Crystal record: HfNbN2 (P63/mmc)

HfNbN2 was modelled from HfZrN2 (P63/mmc) by replacing Zr by Nb.

Method
The DFT code relaxed the cell in PBEsol, with the DFT code's soft PAW datasets, plane waves to 420 eV, Gaussian smearing of 0.1 eV. A copy was also relaxed with the machine-learned potential PET-MAD-S 1.6.

Computing times, on virtual CPUs of a shared AMD EPYC server
Method | k-points | One run
PBEsol | 14×14×4 | 29 s on 1 CPU
r2SCAN | 14×14×4 | 36 s on 1 CPU
HSE06 | 11×11×3 | 31 s on 4 CPUs
PET-MAD-S 1.6 | n/a | under 1 s on 1 CPU
PBEsol+DMFT (w2dynamics) | 20×20×6 | not given
One run is the wall time to compute the 8-atom cell from scratch, at fixed geometry with those k-points, plus any analysis of its bands, orbitals and charges, which differs between methods. DMFT's k-points and times are for primitive cells, which can have fewer atoms, and one run covers its bands and all the iterations of its loop.

The resistivity is only the part that phonons cause in a perfect, ordered crystal, by the Boltzmann equation with harmonic phonons and no thermal expansion. In tests, half of 74 compounds measured 1.1 to 2 times r2SCAN's value, or 1.2 to 2.1 times PBEsol's, in part from their defects. A quarter measured more, carbides often several times as much, and a few about a third less than was computed. Spin-orbit coupling is left out, and can matter with Hf: in tests with Ta, W, Re, Ir and Pt, leaving it out put the resistivity 4 to 36% low. With a mean free path under about 3 nm a real metal's resistivity begins to saturate. That is left out, and may be why PBEsol puts titanium's and vanadium's about 25% high. The mean over directions is the inverse of the mean conductivity, and is near a polycrystal's value.

Structure
{"space_group": "P63/mmc (No. 194)", "abc_angstrom": [3.062, 3.062, 10.762], "angles": [90, 90, 120], "sites": [["N", "4f", 0.6667, 0.3333, 0.1262], ["Nb", "2c", 0.3333, 0.6667, 0.25], ["Hf", "2a", 0, 0, 0]]}

Properties
Method | Formation energy (eV/atom) | Volume per atom (Å³) | Resistivity from phonons at 300 K (mean over directions), in μΩ cm | Bulk modulus (GPa)
PBEsol | −1.517 | 10.92 | 46.6 | 305
PET-MAD-S 1.6 | −1.630 | 11.18 | n/a | 250

It has no band gap in PBEsol, and the states at the Fermi level are mainly Hf d and Nb d. It has none in HSE06 either. Dynamical mean-field theory (PBEsol+DMFT in w2dynamics; U = 3.1 eV and J = 0.48 eV on Nb d; a static U of 6 eV on N p) describes the paramagnet at 600 K. Such results depend on U and J, and some true Mott insulators stay metals. The paramagnet is a Fermi liquid. It has a mass enhancement of 1.0 and no large unscreened d moment.

Stability
At 0 K, PBEsol finds no imaginary vibration in a supercell of 400 atoms, though r2SCAN in a DFT program finds an imaginary vibration in a supercell of 400 atoms, which may only come from too few k-points.